Relaxed structures: Ni3Cu4

One point defect at a time was put into Ni3Cu4: Ni vacancy (next to 4 Cu and 8 Ni); H interstitial. The perfect cell has 35 atoms. Its lattice was held, and the atoms relaxed.

Ni3Cu4 (I4/mmm), spin-polarized, relaxed in r2SCAN:
{"group": "I4/mmm", "cell": {"a": 2.493, "c": 24.762}, "sites": [["Cu", "4e", 0, 0, 0.1442], ["Cu", "4e", 0, 0, 0.4293], ["Ni", "2a", 0, 0, 0], ["Ni", "4e", 0, 0, 0.2835]]}

A neutral Ni vacancy (next to 4 Cu and 8 Ni) in Ni3Cu4 (I4/mmm), 35-atom cell, spin-polarized, relaxed in r2SCAN:
{"group": "I4", "cell": {"a": 5.574, "c": 24.762}, "sites": [["Cu", "2a", 0, 0, 0.0551], ["Cu", "2a", 0, 0, 0.3445], ["Cu", "2a", 0, 0, 0.6286], ["Cu", "2a", 0, 0, 0.7719], ["Cu", "8c", 0.0984, 0.703, 0.8461], ["Cu", "8c", 0.0993, 0.6992, 0.5546], ["Cu", "8c", 0.1003, 0.7, 0.129], ["Cu", "8c", 0.1008, 0.6995, 0.2717], ["Ni", "2a", 0, 0, 0.2004], ["Ni", "2a", 0, 0, 0.4832], ["Ni", "8c", 0.0958, 0.7002, 0.4166], ["Ni", "8c", 0.098, 0.7061, 0.9819], ["Ni", "8c", 0.0998, 0.7002, 0.7002]]}

A neutral Ni vacancy (next to 4 Cu and 8 Ni) in Ni3Cu4 (I4/mmm), 35-atom cell, spin-polarized, relaxed in PBEsol:
{"group": "I4", "cell": {"a": 5.549, "c": 24.682}, "sites": [["Cu", "2a", 0, 0, 0.0549], ["Cu", "2a", 0, 0, 0.3446], ["Cu", "2a", 0, 0, 0.6286], ["Cu", "2a", 0, 0, 0.772], ["Cu", "8c", 0.0983, 0.7032, 0.8463], ["Cu", "8c", 0.0994, 0.6991, 0.5544], ["Cu", "8c", 0.1003, 0.7, 0.1289], ["Cu", "8c", 0.1007, 0.6994, 0.2718], ["Ni", "2a", 0, 0, 0.2005], ["Ni", "2a", 0, 0, 0.4836], ["Ni", "8c", 0.0969, 0.7002, 0.4164], ["Ni", "8c", 0.0978, 0.7062, 0.982], ["Ni", "8c", 0.0999, 0.7002, 0.7002]]}

A neutral H interstitial in Ni3Cu4 (I4/mmm), 35-atom cell, spin-polarized, relaxed in r2SCAN:
{"group": "I4", "cell": {"a": 5.574, "c": 24.762}, "sites": [["Cu", "2a", 0, 0, 0.032], ["Cu", "2a", 0, 0, 0.1731], ["Cu", "2a", 0, 0, 0.4591], ["Cu", "2a", 0, 0, 0.7444], ["Cu", "8c", 0.0986, 0.7004, 0.2465], ["Cu", "8c", 0.1, 0.7001, 0.5322], ["Cu", "8c", 0.1002, 0.6995, 0.959], ["Cu", "8c", 0.1004, 0.6994, 0.673], ["H", "2a", 0, 0, 0.8195], ["Ni", "2a", 0, 0, 0.3195], ["Ni", "2a", 0, 0, 0.6027], ["Ni", "2a", 0, 0, 0.889], ["Ni", "8c", 0.0982, 0.7009, 0.387], ["Ni", "8c", 0.0999, 0.7001, 0.1025], ["Ni", "8c", 0.1021, 0.696, 0.819]]}

A neutral H interstitial in Ni3Cu4 (I4/mmm), 35-atom cell, spin-polarized, relaxed in PBEsol:
{"group": "I4", "cell": {"a": 5.549, "c": 24.682}, "sites": [["Cu", "2a", 0, 0, 0.0319], ["Cu", "2a", 0, 0, 0.1732], ["Cu", "2a", 0, 0, 0.4589], ["Cu", "2a", 0, 0, 0.7446], ["Cu", "8c", 0.0989, 0.7004, 0.2466], ["Cu", "8c", 0.1, 0.7001, 0.5321], ["Cu", "8c", 0.1003, 0.6995, 0.9589], ["Cu", "8c", 0.1004, 0.6993, 0.6731], ["H", "2a", 0, 0, 0.8197], ["Ni", "2a", 0, 0, 0.3189], ["Ni", "2a", 0, 0, 0.6027], ["Ni", "2a", 0, 0, 0.8891], ["Ni", "8c", 0.0981, 0.7007, 0.3874], ["Ni", "8c", 0.0999, 0.7002, 0.1025], ["Ni", "8c", 0.102, 0.696, 0.8187]]}
